Cd8O2Se5S (P1)

This crystal was derived from Cd4OS3 (Pmn21) by replacing 83.3% of the S by Se in an ordered pattern.

The geometry is from HSE06 (VASP, 520 eV cutoff). Values from r2SCAN (VASP) and the machine-learned potential SevenNet-l3i5+D3(BJ) follow a separate relaxation.

Computing times, on virtual CPUs of a shared Intel Xeon server
Method | k-points | One run
HSE06 (VASP) | 2×2×2 | 6.9 min on 16 CPUs
r2SCAN (VASP) | 3×4×4 | 3.7 min on 8 CPUs
SevenNet-l3i5+D3(BJ) | n/a | under 1 s on 1 CPU
One run is the wall time to compute the 16-atom cell from scratch, at fixed geometry with those k-points, plus any analysis of its bands, orbitals and charges, which differs between methods. Semilocal runs correct the energies, forces and stresses of HSE06 (VASP) for a coarse k-mesh, and a single run's time leaves them out.

The formation energy's elemental references include the S8 molecule. The HSE06 k-mesh is coarse, which can put its gap about 0.1 eV off.

Method | Band gap (eV) | Formation energy (eV/atom) | Volume per atom (Å³) | Bulk modulus (GPa)
HSE06 | 1.29 | −0.795 | 24.86 | n/a
r2SCAN | 0.73 | −0.840 | 24.79 | n/a
SevenNet-l3i5+D3(BJ) | n/a | −0.668 | 24.63 | 60

In HSE06 the gap is direct; the valence edge is mainly Se p; the conduction edge is mainly Cd s and Se s. PBEsol in the program VASP disagrees on the band gap, giving 0.22 eV. Local-orbital WC in the program SIESTA disagrees on the band gap, giving 0.27 eV.

At 0 K, SevenNet-l3i5+D3(BJ) finds no imaginary vibration in a supercell of 32 atoms.

Triclinic, P1 (No. 1), with a = 6.713 Å, b = 7.162 Å, c = 8.275 Å, α = 90.1°, β = 90.0°, γ = 90.0°
O (0.889, 0.177, 0.002), (0.388, 0.825, 0.497)
Se (0.389, 0.848, 0.004), (0.889, 0.155, 0.497), (0.885, 0.673, 0.753), (0.388, 0.327, 0.747), (0.886, 0.668, 0.245)
S (0.389, 0.327, 0.254)
Cd (0.994, 0.884, 0.001), (0.493, 0.120, 0.492), (0.558, 0.184, 0.008), (0.058, 0.821, 0.499), (0.993, 0.318, 0.778), (0.491, 0.685, 0.723), (0.009, 0.318, 0.222), (0.491, 0.670, 0.278)